Relaxed structures: HfZr3Si8

The amount of W in HfZr3Si8 was varied, by putting it in place of one Zr atom (next to 10 Si and 4 Zr) in cells of 36 and 24 atoms. In each cell the atoms and the lattice relaxed.

W substituting for Zr (next to 10 Si and 4 Zr) in HfZr3Si8 (C222), 11.1% W, relaxed in PBE (VASP):
{"group": "C222", "cell": {"a": 8.927, "b": 15.176, "c": 8.624}, "sites": [["Hf", "2a", 0, 0, 0], ["Hf", "4g", 0, 0.3341, 0], ["Si", "4i", 0, 0, 0.345], ["Si", "4j", 0, 0.5, 0.1645], ["Si", "4k", 0.25, 0.25, 0.5957], ["Si", "4k", 0.25, 0.25, 0.9066], ["Si", "8l", 0, 0.3355, 0.6548], ["Si", "8l", 0.0016, 0.1671, 0.1534], ["Si", "8l", 0.2426, 0.4177, 0.4055], ["Si", "8l", 0.2487, 0.0833, 0.0962], ["W", "2c", 0, 0.5, 0.5], ["Zr", "4h", 0, 0.1665, 0.5], ["Zr", "4k", 0.25, 0.25, 0.2525], ["Zr", "8l", 0.2497, 0.0833, 0.7509]]}

W substituting for Zr (next to 10 Si and 4 Zr) in HfZr3Si8 (C222), 16.7% W, relaxed in PBE (VASP):
{"group": "C222", "cell": {"a": 5.043, "b": 8.894, "c": 17.21}, "sites": [["Hf", "4i", 0, 0, 0.2527], ["Si", "4i", 0, 0, 0.0787], ["Si", "4i", 0, 0, 0.4243], ["Si", "4j", 0, 0.5, 0.1735], ["Si", "4j", 0, 0.5, 0.3312], ["Si", "4k", 0.25, 0.25, 0.0475], ["Si", "4k", 0.25, 0.25, 0.2037], ["Si", "4k", 0.25, 0.25, 0.5484], ["Si", "4k", 0.25, 0.25, 0.7009], ["W", "2c", 0, 0.5, 0.5], ["Zr", "2b", 0, 0.5, 0], ["Zr", "4k", 0.25, 0.25, 0.3778], ["Zr", "4k", 0.25, 0.25, 0.873]]}
